Relaxed structures: SiC

One point defect at a time was put into SiC: C vacancy (site 3 of 3); Si interstitial. The perfect cell has 48 atoms. Its lattice was held, and the atoms relaxed.

A neutral C vacancy (site 3 of 3) in SiC (P63mc), 48-atom cell, relaxed in PBE (VASP):
{"group": "P3m1", "cell": {"a": 6.19, "c": 15.185}, "sites": [["C", "1a", 0, 0, 0.7915], ["C", "1b", "1/3", "2/3", 0.2923], ["C", "1b", "1/3", "2/3", 0.9584], ["C", "1c", "2/3", "1/3", 0.1262], ["C", "1c", "2/3", "1/3", 0.6253], ["C", "3d", 0.1667, 0.3334, 0.1259], ["C", "3d", 0.1669, 0.3339, 0.6248], ["C", "3d", 0.333, 0.1665, 0.2929], ["C", "3d", 0.3332, 0.1666, 0.9586], ["C", "3d", 0.5002, 0.0005, 0.7918], ["C", "3d", 0.5018, 0.0037, 0.4573], ["Si", "1a", 0, 0, 0.3381], ["Si", "1a", 0, 0, 0.6663], ["Si", "1b", "1/3", "2/3", 0.1672], ["Si", "1b", "1/3", "2/3", 0.8332], ["Si", "1c", "2/3", "1/3", 0.0005], ["Si", "1c", "2/3", "1/3", 0.5006], ["Si", "3d", 0.0006, 0.5003, 0.667], ["Si", "3d", 0.1666, 0.3332, 0.0004], ["Si", "3d", 0.1705, 0.341, 0.4996], ["Si", "3d", 0.3322, 0.1661, 0.1675], ["Si", "3d", 0.3337, 0.1668, 0.8335], ["Si", "3d", 0.5004, 0.0008, 0.333]]}

A neutral Si interstitial in SiC (P63mc), 48-atom cell, relaxed in PBE (VASP):
{"group": "P3m1", "cell": {"a": 6.19, "c": 15.185}, "sites": [["C", "1a", 0, 0, 0.2899], ["C", "1a", 0, 0, 0.959], ["C", "1b", "1/3", "2/3", 0.1247], ["C", "1b", "1/3", "2/3", 0.6222], ["C", "1c", "2/3", "1/3", 0.4532], ["C", "1c", "2/3", "1/3", 0.7956], ["C", "3d", 0, 0.5, 0.96], ["C", "3d", 0.1673, 0.3346, 0.7967], ["C", "3d", 0.1699, 0.3398, 0.4532], ["C", "3d", 0.333, 0.1665, 0.1246], ["C", "3d", 0.3364, 0.1682, 0.6261], ["C", "3d", 0.5002, 0.0005, 0.2887], ["Si", "1a", 0, 0, 0.1655], ["Si", "1a", 0, 0, 0.5902], ["Si", "1a", 0, 0, 0.8358], ["Si", "1b", "1/3", "2/3", 0.0008], ["Si", "1b", "1/3", "2/3", 0.495], ["Si", "1c", "2/3", "1/3", 0.3283], ["Si", "1c", "2/3", "1/3", 0.6738], ["Si", "3d", 0.0001, 0.5, 0.1648], ["Si", "3d", 0.1674, 0.3348, 0.3287], ["Si", "3d", 0.1802, 0.3604, 0.6766], ["Si", "3d", 0.3327, 0.1664, 0.0005], ["Si", "3d", 0.3354, 0.1677, 0.4912], ["Si", "3d", 0.5014, 0.0028, 0.8369]]}
